Cs2WO2S2 (C2/c)

Cs2WO2S2 was derived from Cs2MoO2S2 (C2/c) by replacing Mo by W.

How was it computed?
Structure relaxed by HSE06 in our DFT code. Also run on that structure: LAK (VASP). Relaxed separately: r2SCAN (our DFT code) and the machine-learned potential SevenNet-l3i5.

Computing times, on virtual CPUs of a shared AMD EPYC server
Method | k-points | One run
HSE06 (our DFT code) | 5×5×3 | 57 s on 6 CPUs
r2SCAN (our DFT code) | 5×5×3 | 1.7 min on 1 CPU
LAK (VASP) | 5×5×3 | not given
mTASK (VASP) | 5×5×3 | not given
DD-r2SCANH (our DFT code) | 3×3×2 | 90 s on 2 CPUs
SevenNet-l3i5 | n/a | under 1 s on 1 CPU
One run is the wall time to compute the 14-atom cell from scratch, at fixed geometry with those k-points, plus any analysis of its bands, orbitals and charges, which differs between methods. One run of DD-r2SCANH (our DFT code) leaves out the run for its permittivity.

Spin-orbit coupling is left out of the properties listed below, though the crystal holds W. The formation energy's elemental references include the S8 molecule.

Where are the atoms?
The crystal is monoclinic, C2/c (No. 15), with a = 12.403 Å, b = 7.726 Å, c = 10.726 Å, β = 123.1°. Its sites are O 8f (0.3627, 0.053, 0.1767); S 8f (0.0193, 0.256, 0.4297); W 4e (0, 0.423, 1/4); Cs 8f (0.2882, 0.444, 0.1716). Cs has 3 O at 3.13 to 3.19 Å; W has 2 O at 1.75 and 2 S at 2.22 Å.

What is known of its stability?
At 0 K, HSE06 finds no imaginary vibration at the zone centre.

What does the calculation predict?
Property | Method and value
Band gap (eV) | HSE06 gives 3.82, r2SCAN gives 3.05, LAK gives 3.32
Formation energy (eV/atom) | HSE06 gives −1.671, r2SCAN gives −1.832
Volume per atom (Å³) | HSE06 gives 30.75, r2SCAN gives 29.30, SevenNet-l3i5 gives 33.46
Bulk modulus (GPa) | SevenNet-l3i5 gives 8
Harmonic-mean electron mass (m_e) | r2SCAN gives 1.566
Shear modulus (GPa) | SevenNet-l3i5 gives 3
Debye temperature from elasticity (K) | SevenNet-l3i5 gives 91

In HSE06 the gap is indirect. mTASK in the program VASP disagrees on the harmonic-mean electron mass, giving 2.858 m_e. The hybrid DD-r2SCANH in our DFT code disagrees on the band gap, giving 5.29 eV.